Relaxed structures: PbSe

Films of PbSe with (001) faces were cut to different thicknesses. Each has the bulk's composition, and bare surfaces. The in-plane lattice was held at the bulk's, and all atoms relaxed.

The (001) surface of PbSe (Fm-3m), 9.3 Å film, relaxed in PBEsol (Quantum ESPRESSO):
6
Lattice="4.3117 0 0 0 4.3117 0 0 0 19.1667" pbc="T T F"
Se 2.156 0 6.592
Pb 0 2.156 6.658
Pb 2.156 0 9.583
Se 0 2.156 9.583
Pb 0 2.156 12.509
Se 2.156 0 12.575

The (001) surface of PbSe (Fm-3m), 12.3 Å film, relaxed in PBEsol (Quantum ESPRESSO):
8
Lattice="4.3117 0 0 0 4.3117 0 0 0 22.2501" pbc="T T F"
Se 2.156 0 6.603
Pb 0 2.156 6.679
Pb 2.156 0 9.481
Se 0 2.156 9.528
Se 2.156 0 12.722
Pb 0 2.156 12.769
Pb 2.156 0 15.571
Se 0 2.156 15.647

The (001) surface of PbSe (Fm-3m), 15.4 Å film, relaxed in PBEsol (Quantum ESPRESSO):
10
Lattice="4.3117 0 0 0 4.3117 0 0 0 25.3334" pbc="T T F"
Se 2.156 0 6.629
Pb 0 2.156 6.699
Pb 2.156 0 9.553
Se 0 2.156 9.582
Se 2.156 0 12.667
Pb 0 2.156 12.667
Pb 2.156 0 15.781
Se 0 2.156 15.751
Pb 0 2.156 18.634
Se 2.156 0 18.705

The (001) surface of PbSe (Fm-3m), 18.5 Å film, relaxed in PBEsol (Quantum ESPRESSO):
12
Lattice="4.3117 0 0 0 4.3117 0 0 0 28.4168" pbc="T T F"
Se 2.156 0 6.634
Pb 0 2.156 6.71
Pb 2.156 0 9.534
Se 0 2.156 9.574
Se 2.156 0 12.715
Pb 0 2.156 12.738
Pb 2.156 0 15.679
Se 0 2.156 15.702
Se 2.156 0 18.843
Pb 0 2.156 18.883
Pb 2.156 0 21.707
Se 0 2.156 21.782
